Relaxed structures: RuCo2Ni2Si10

In RuCo2Ni2Si10, every Ru atom was replaced by Ir or Pt. Each began in the structure of RuCo2Ni2Si10, and the atoms and the lattice relaxed within its symmetry.

RuCo2Ni2Si10 (R3m), unstable to distortion according to a learned potential, relaxed in LDA (SIESTA):
{"group": "R3m", "cell": {"a": 3.759, "c": 47.439}, "sites": [["Co", "3a", 0, 0, 0.3988], ["Co", "3a", 0, 0, 0.6034], ["Ni", "3a", 0, 0, 0.0013], ["Ni", "3a", 0, 0, 0.7967], ["Ru", "3a", 0, 0, 0.1995], ["Si", "3a", 0, 0, 0.0504], ["Si", "3a", 0, 0, 0.1477], ["Si", "3a", 0, 0, 0.2528], ["Si", "3a", 0, 0, 0.351], ["Si", "3a", 0, 0, 0.4465], ["Si", "3a", 0, 0, 0.556], ["Si", "3a", 0, 0, 0.6508], ["Si", "3a", 0, 0, 0.7477], ["Si", "3a", 0, 0, 0.8455], ["Si", "3a", 0, 0, 0.9517]]}

IrCo2Ni2Si10 (R3m), relaxed in PBEsol (VASP):
{"group": "R3m", "cell": {"a": 3.805, "c": 47.316}, "sites": [["Co", "3a", 0, 0, 0.3989], ["Co", "3a", 0, 0, 0.603], ["Ir", "3a", 0, 0, 0.1998], ["Ni", "3a", 0, 0, 0.0011], ["Ni", "3a", 0, 0, 0.7972], ["Si", "3a", 0, 0, 0.0505], ["Si", "3a", 0, 0, 0.1475], ["Si", "3a", 0, 0, 0.2532], ["Si", "3a", 0, 0, 0.3508], ["Si", "3a", 0, 0, 0.4469], ["Si", "3a", 0, 0, 0.5552], ["Si", "3a", 0, 0, 0.6508], ["Si", "3a", 0, 0, 0.7476], ["Si", "3a", 0, 0, 0.8463], ["Si", "3a", 0, 0, 0.9512]]}

IrCo2Ni2Si10 (R3m), relaxed in LDA (SIESTA):
{"group": "R3m", "cell": {"a": 3.786, "c": 47.14}, "sites": [["Co", "3a", 0, 0, 0.3988], ["Co", "3a", 0, 0, 0.6031], ["Ir", "3a", 0, 0, 0.1997], ["Ni", "3a", 0, 0, 0.0011], ["Ni", "3a", 0, 0, 0.797], ["Si", "3a", 0, 0, 0.0505], ["Si", "3a", 0, 0, 0.1473], ["Si", "3a", 0, 0, 0.2534], ["Si", "3a", 0, 0, 0.3508], ["Si", "3a", 0, 0, 0.4467], ["Si", "3a", 0, 0, 0.5554], ["Si", "3a", 0, 0, 0.6509], ["Si", "3a", 0, 0, 0.7475], ["Si", "3a", 0, 0, 0.8461], ["Si", "3a", 0, 0, 0.9514]]}

PtCo2Ni2Si10 (R3m), relaxed in PBEsol (VASP):
{"group": "R3m", "cell": {"a": 3.817, "c": 47.448}, "sites": [["Co", "3a", 0, 0, 0.3971], ["Co", "3a", 0, 0, 0.6012], ["Ni", "3a", 0, 0, 0.2027], ["Ni", "3a", 0, 0, 0.999], ["Pt", "3a", 0, 0, 0.8], ["Si", "3a", 0, 0, 0.0483], ["Si", "3a", 0, 0, 0.1542], ["Si", "3a", 0, 0, 0.2527], ["Si", "3a", 0, 0, 0.349], ["Si", "3a", 0, 0, 0.4444], ["Si", "3a", 0, 0, 0.5537], ["Si", "3a", 0, 0, 0.6492], ["Si", "3a", 0, 0, 0.7455], ["Si", "3a", 0, 0, 0.8535], ["Si", "3a", 0, 0, 0.9496]]}

PtCo2Ni2Si10 (R3m), relaxed in LDA (SIESTA):
{"group": "R3m", "cell": {"a": 3.797, "c": 47.294}, "sites": [["Co", "3a", 0, 0, 0.3987], ["Co", "3a", 0, 0, 0.6031], ["Ni", "3a", 0, 0, 0.0011], ["Ni", "3a", 0, 0, 0.7971], ["Pt", "3a", 0, 0, 0.2], ["Si", "3a", 0, 0, 0.0504], ["Si", "3a", 0, 0, 0.1463], ["Si", "3a", 0, 0, 0.2548], ["Si", "3a", 0, 0, 0.3508], ["Si", "3a", 0, 0, 0.4462], ["Si", "3a", 0, 0, 0.5559], ["Si", "3a", 0, 0, 0.6511], ["Si", "3a", 0, 0, 0.7472], ["Si", "3a", 0, 0, 0.8455], ["Si", "3a", 0, 0, 0.9519]]}
